Relaxed structures: HfTa5W6

Films of HfTa5W6 with (001) faces were cut to different thicknesses. Each has the bulk's composition, and bare surfaces. Indices refer to the conventional cell of the ordered crystal (Immm). On the cubic axes of the simpler crystal in which Hf and Ta aren't told apart, (001) is of the type {110}. The in-plane lattice was held at the bulk's, and all atoms relaxed.

HfTa5W6 (Immm), relaxed in PBEsol:
{"group": "Immm", "cell": {"a": 4.56, "b": 6.442, "c": 13.659}, "sites": [["Hf", "2a", 0, 0, 0], ["Ta", "2d", 0, 0.5, 0], ["Ta", "4i", 0, 0, 0.333], ["Ta", "4j", 0, 0.5, 0.3339], ["W", "4h", 0, 0.2452, 0.5], ["W", "8l", 0, 0.2524, 0.1684]]}

The (001) surface of HfTa5W6 (Immm), 6.8 Å film, relaxed in r2SCAN:
12
Lattice="6.4806 0 0 0 4.5832 0 0 0 17.6017" pbc="T T F"
W 1.589 2.292 6.534
W 4.892 2.292 6.534
Ta 0 0 6.551
Ta 3.24 0 6.567
W 1.599 0 8.801
W 4.881 0 8.801
Ta 0 2.292 8.801
Hf 3.24 2.292 8.801
Ta 3.24 0 11.034
Ta 0 0 11.051
W 1.589 2.292 11.068
W 4.892 2.292 11.068

The (001) surface of HfTa5W6 (Immm), 6.8 Å film, relaxed in PBEsol:
12
Lattice="6.4416 0 0 0 4.5603 0 0 0 17.6017" pbc="T T F"
Ta 0 0 6.558
Ta 3.221 0 6.569
W 1.582 2.28 6.554
W 4.86 2.28 6.554
W 1.592 0 8.801
W 4.85 0 8.801
Ta 0 2.28 8.801
Hf 3.221 2.28 8.801
Ta 0 0 11.044
Ta 3.221 0 11.033
W 1.582 2.28 11.047
W 4.86 2.28 11.047

The (001) surface of HfTa5W6 (Immm), 13.7 Å film, relaxed in r2SCAN:
24
Lattice="6.4806 0 0 0 4.5832 0 0 0 24.4312" pbc="T T F"
W 1.588 2.292 6.527
W 4.893 2.292 6.527
Ta 0 0 6.554
Ta 3.24 0 6.578
W 1.593 0 8.777
W 4.888 0 8.777
Ta 0 2.292 8.784
Hf 3.24 2.292 8.786
Ta 0 0 11.083
Ta 3.24 0 11.069
W 1.607 2.292 11.099
W 4.874 2.292 11.099
W 1.633 0 13.332
W 4.847 0 13.332
Ta 3.24 2.292 13.348
Ta 0 2.292 13.362
Hf 0 0 15.646
Ta 3.24 0 15.647
W 1.648 2.292 15.654
W 4.833 2.292 15.654
W 1.653 0 17.904
W 4.828 0 17.904
Ta 0 2.292 17.853
Ta 3.24 2.292 17.877

The (001) surface of HfTa5W6 (Immm), 13.7 Å film, relaxed in PBEsol:
24
Lattice="6.4416 0 0 0 4.5603 0 0 0 24.4312" pbc="T T F"
Ta 0 0 6.582
Ta 3.221 0 6.6
W 1.58 2.28 6.567
W 4.861 2.28 6.567
W 1.585 0 8.795
W 4.856 0 8.795
Ta 0 2.28 8.805
Hf 3.221 2.28 8.804
Ta 0 0 11.088
Ta 3.221 0 11.077
W 1.598 2.28 11.102
W 4.843 2.28 11.102
W 1.623 0 13.329
W 4.819 0 13.329
Ta 3.221 2.28 13.343
Ta 0 2.28 13.354
Hf 0 0 15.627
Ta 3.221 0 15.627
W 1.635 2.28 15.636
W 4.806 2.28 15.636
Ta 0 2.28 17.831
Ta 3.221 2.28 17.85
W 1.64 0 17.864
W 4.801 0 17.864

The (001) surface of HfTa5W6 (Immm), 20.5 Å film, relaxed in r2SCAN:
36
Lattice="6.4806 0 0 0 4.5832 0 0 0 31.2607" pbc="T T F"
Ta 0 0 6.527
W 1.585 2.292 6.497
W 4.896 2.292 6.497
Ta 3.24 0 6.552
W 1.594 0 8.751
W 4.887 0 8.751
Ta 0 2.292 8.758
Hf 3.24 2.292 8.758
Ta 3.24 0 11.043
Ta 0 0 11.056
W 1.605 2.292 11.075
W 4.876 2.292 11.075
W 1.636 0 13.31
W 4.844 0 13.31
Ta 0 2.292 13.342
Ta 3.24 2.292 13.328
Hf 0 0 15.63
Ta 3.24 0 15.63
W 1.655 2.292 15.63
W 4.826 2.292 15.63
Ta 0 2.292 17.918
Ta 3.24 2.292 17.933
W 1.636 0 17.95
W 4.844 0 17.95
Ta 0 0 20.204
Ta 3.24 0 20.218
W 1.605 2.292 20.186
W 4.876 2.292 20.186
W 1.594 0 22.509
W 4.887 0 22.509
Ta 0 2.292 22.503
Hf 3.24 2.292 22.503
Ta 0 0 24.733
Ta 3.24 0 24.709
W 1.585 2.292 24.763
W 4.896 2.292 24.763

The (001) surface of HfTa5W6 (Immm), 20.5 Å film, relaxed in PBEsol:
36
Lattice="6.4416 0 0 0 4.5603 0 0 0 31.2607" pbc="T T F"
Ta 0 0 6.583
Ta 3.221 0 6.604
W 1.58 2.28 6.569
W 4.861 2.28 6.569
W 1.586 0 8.796
W 4.855 0 8.796
Ta 0 2.28 8.804
Hf 3.221 2.28 8.805
Ta 0 0 11.085
Ta 3.221 0 11.077
W 1.596 2.28 11.104
W 4.845 2.28 11.104
W 1.625 0 13.33
W 4.817 0 13.33
Ta 3.221 2.28 13.347
Ta 0 2.28 13.357
Hf 0 0 15.63
Ta 3.221 0 15.63
W 1.641 2.28 15.63
W 4.8 2.28 15.63
W 1.625 0 17.931
W 4.817 0 17.931
Ta 0 2.28 17.904
Ta 3.221 2.28 17.914
Ta 0 0 20.175
Ta 3.221 0 20.183
W 1.596 2.28 20.156
W 4.845 2.28 20.156
W 1.586 0 22.465
W 4.855 0 22.465
Ta 0 2.28 22.457
Hf 3.221 2.28 22.455
Ta 0 0 24.678
Ta 3.221 0 24.657
W 1.58 2.28 24.692
W 4.861 2.28 24.692
